Crystal record: Al3InS4 (Pm)

This crystal was modelled from InS (P21/c) by replacing 75% of the In by Al in an ordered pattern.

How was it computed?
VASP relaxed the cell in PBEsol, with PBE PAW potentials (Al, S, In_d), a 450 eV cutoff, Gaussian smearing of 0.02 eV. That geometry also served for the hybrid HSE06 (VASP) and the hybrid r2SCAN50 (VASP).

Computing times, on virtual CPUs of a shared Intel Xeon server
Method | k-points | One run
PBEsol (VASP) | 9×3×9 | 2.6 min on 1 CPU
r2SCAN50 (VASP) | 5×2×5 | 5.3 min on 8 CPUs
HSE06 (VASP) | 5×2×5 | 4.9 min on 8 CPUs
One run is the wall time to compute the 8-atom cell from scratch, at fixed geometry with those k-points, plus any analysis of its bands, orbitals and charges, which differs between methods.

The r2SCAN50 k-mesh misses a band edge, which was reached by a step of 0.11 eV along the PBEsol bands. The formation energy's elemental references include the S8 molecule. r2SCAN50 is a global hybrid on r2SCAN. r2SCAN50 typically makes a semiconductor's gap 2.2 eV too wide.

Where are the atoms?
{"space_group": "Pm (No. 6)", "abc_angstrom": [4.579, 3.681, 9.975], "angles": [90, 90.74, 90], "sites": [["S", "1a", 0.9668, 0, 0.3363], ["S", "1a", 0.0603, 0, 0.6604], ["S", "1b", 0.5732, 0.5, 0.8396], ["S", "1b", 0.4336, 0.5, 0.1451], ["Al", "1a", 0.8771, 0, 0.8795], ["Al", "1a", 0.1265, 0, 0.1188], ["In", "1b", 0.6023, 0.5, 0.3887], ["Al", "1b", 0.3601, 0.5, 0.6316]]}

What does the calculation predict?
Property | Method and value
Band gap (eV) | PBEsol gives 1.68, HSE06 gives 2.57, r2SCAN50 gives 4.75
Formation energy (eV/atom) | PBEsol gives −0.739
Volume per atom (Å³) | PBEsol gives 21.01
Bulk modulus (GPa) | PBEsol gives 27

In PBEsol the gap is indirect; the valence edge is mainly S p; the conduction edge is mainly In p, S s and Al p. r2SCAN in the program VASP has no result, as it relaxes the crystal to another structure. The machine-learned potential PET-MAD-S 1.6 has no result, as it relaxes the crystal to another structure.

What is known of its stability?
At 0 K, PBEsol finds no imaginary vibration at the zone centre.